Relaxed structures: NbFeSb

In NbFeSb, every Nb atom was replaced by V or Ta. Each began in the structure of NbFeSb, and the atoms and the lattice relaxed within its symmetry.

NbFeSb (F-43m), relaxed in PBE+U (VASP):
{"group": "F-43m", "cell": {"a": 5.936}, "sites": [["Fe", "4c", 0.25, 0.25, 0.25], ["Nb", "4a", 0, 0, 0], ["Sb", "4b", 0, 0, 0.5]]}

VFeSb (F-43m), relaxed in PBE+U (VASP):
{"group": "F-43m", "cell": {"a": 5.79}, "sites": [["Fe", "4c", 0.25, 0.25, 0.25], ["Sb", "4b", 0, 0, 0.5], ["V", "4a", 0, 0, 0]]}

VFeSb (F-43m), relaxed in LDA (SIESTA):
{"group": "F-43m", "cell": {"a": 5.696}, "sites": [["Fe", "4c", 0.25, 0.25, 0.25], ["Sb", "4b", 0, 0, 0.5], ["V", "4a", 0, 0, 0]]}

TaFeSb (F-43m), relaxed in PBE+U (VASP):
{"group": "F-43m", "cell": {"a": 5.923}, "sites": [["Fe", "4c", 0.25, 0.25, 0.25], ["Sb", "4b", 0, 0, 0.5], ["Ta", "4a", 0, 0, 0]]}

TaFeSb (F-43m), relaxed in LDA (SIESTA):
{"group": "F-43m", "cell": {"a": 5.853}, "sites": [["Fe", "4c", 0.25, 0.25, 0.25], ["Sb", "4b", 0, 0, 0.5], ["Ta", "4a", 0, 0, 0]]}

VFeSb (F-43m), held on the lattice of NbFeSb, spin-polarized, relaxed in PBE (Quantum ESPRESSO):
{"group": "F-43m", "cell": {"a": 5.957}, "sites": [["Fe", "4c", 0.25, 0.25, 0.25], ["Sb", "4b", 0, 0, 0.5], ["V", "4a", 0, 0, 0]]}

VFeSb (F-43m), held on the lattice of NbFeSb, spin-polarized, relaxed in PBE+U (VASP) (doubtful):
{"group": "F-43m", "cell": {"a": 5.936}, "sites": [["Fe", "4c", 0.25, 0.25, 0.25], ["Sb", "4b", 0, 0, 0.5], ["V", "4a", 0, 0, 0]]}

VFeSb (F-43m), held on the lattice of NbFeSb, spin-polarized, relaxed in LDA (SIESTA):
{"group": "F-43m", "cell": {"a": 5.868}, "sites": [["Fe", "4c", 0.25, 0.25, 0.25], ["Sb", "4b", 0, 0, 0.5], ["V", "4a", 0, 0, 0]]}
